Relaxed structures: WMo3

Films of WMo3 with (110) faces were cut to different thicknesses. Each has the bulk's composition, and bare surfaces. The in-plane lattice was held at the bulk's, and all atoms relaxed.

WMo3 (P4/mmm), relaxed in PBE (Quantum ESPRESSO):
{"group": "P4/mmm", "cell": {"a": 3.166, "c": 6.334}, "sites": [["Mo", "1d", 0.5, 0.5, 0.5], ["Mo", "2g", 0, 0, 0.2506], ["W", "1c", 0.5, 0.5, 0]]}

The (110) surface of WMo3 (P4/mmm), 4.5 Å film, relaxed in PBE (Quantum ESPRESSO):
8
Lattice="6.3336 0 0 0 4.4777 0 0 0 15.2395" pbc="T T F"
W 0 0 6.628
Mo 3.167 0 6.629
Mo 1.58 2.239 6.58
Mo 4.753 2.239 6.58
W 0 2.239 8.611
Mo 3.167 2.239 8.61
Mo 1.58 0 8.66
Mo 4.753 0 8.66

The (110) surface of WMo3 (P4/mmm), 6.7 Å film, relaxed in PBE (Quantum ESPRESSO):
12
Lattice="6.3336 0 0 0 4.4777 0 0 0 17.479" pbc="T T F"
W 0 0 6.608
Mo 3.167 0 6.579
Mo 1.573 2.239 6.565
Mo 4.761 2.239 6.565
Mo 1.588 0 8.739
Mo 4.745 0 8.739
W 0 2.239 8.739
Mo 3.167 2.239 8.739
W 0 0 10.87
Mo 3.167 0 10.9
Mo 1.573 2.239 10.914
Mo 4.761 2.239 10.914

The (110) surface of WMo3 (P4/mmm), 9.0 Å film, relaxed in PBE (Quantum ESPRESSO):
16
Lattice="6.3336 0 0 0 4.4777 0 0 0 19.7184" pbc="T T F"
W 0 0 6.606
Mo 3.167 0 6.577
Mo 1.573 2.239 6.569
Mo 4.761 2.239 6.569
Mo 1.587 0 8.734
Mo 4.747 0 8.734
W 0 2.239 8.73
Mo 3.167 2.239 8.726
W 0 0 10.988
Mo 3.167 0 10.992
Mo 1.587 2.239 10.984
Mo 4.747 2.239 10.984
Mo 1.573 0 13.15
Mo 4.761 0 13.15
W 0 2.239 13.113
Mo 3.167 2.239 13.142
